Computed properties of BaIn2O4 (Fd-3m)

The starting structure is a calculated one from the Open Quantum Materials Database.

r2SCAN: meta-GGA DFT (VASP), gave the structure
HSE06: hybrid DFT (VASP), at the r2SCAN geometry
PBEsol: plane-wave DFT (VASP), relaxed for itself
MACE-MPA-0: machine-learned potential, relaxed for itself

Computing times, on virtual CPUs of a shared Intel Xeon server
Method | k-points | One run
r2SCAN (VASP) | 5×5×5 | 3.4 min on 2 CPUs
PBEsol (VASP) | 5×5×5 | 3.5 min on 1 CPU
r2SCAN+D4 (VASP) | 5×5×5 | 6.8 min on 1 CPU
MS-B86bl (VASP) | 5×5×5 | 3.7 min on 2 CPUs
HSE06 (VASP) | 3×3×3 | 3.7 min on 16 CPUs
DD-RSH-CAM (VASP) | 3×3×3 | 5.2 min on 16 CPUs
MACE-MPA-0 | n/a | under 1 s on 1 CPU
One run is the wall time to compute the 14-atom cell from scratch, at fixed geometry with those k-points, plus any analysis of its bands, orbitals and charges, which differs between methods. One run of DD-RSH-CAM (VASP) leaves out the run for its permittivity.

Property | Method and value
Band gap (eV) | r2SCAN gives 2.12, HSE06 gives 3.06, PBEsol gives 1.61
Formation energy (eV/atom) | r2SCAN gives −2.142, PBEsol gives −1.969, MACE-MPA-0 gives −2.015
Volume per atom (Å³) | r2SCAN gives 16.13, PBEsol gives 15.99, MACE-MPA-0 gives 16.96
Bulk modulus (GPa) | r2SCAN gives 122, PBEsol gives 118, MACE-MPA-0 gives 100
Harmonic-mean electron mass (m_e) | r2SCAN gives 0.314, PBEsol gives 0.300
Shear modulus (GPa) | r2SCAN gives 24, PBEsol gives 24, MACE-MPA-0 gives 26
Debye temperature from elasticity (K) | r2SCAN gives 262, PBEsol gives 259, MACE-MPA-0 gives 274

In r2SCAN the gap is indirect; the valence edge is mainly O p. The hybrid DD-RSH-CAM in the program VASP disagrees on the band gap, giving 4.09 eV.

At 0 K, PBEsol in the program Quantum ESPRESSO finds no imaginary vibration at the zone centre.

The crystal is cubic, Fd-3m (No. 227, origin choice 1), with a = 9.667 Å. Its sites are O 32e (0.103, 0.103, 0.397); In 16d (0.125, 0.125, 0.625); Ba 8a (0, 0, 0). Ba has 4 O at 2.45 Å; In has 6 O at 2.23 Å.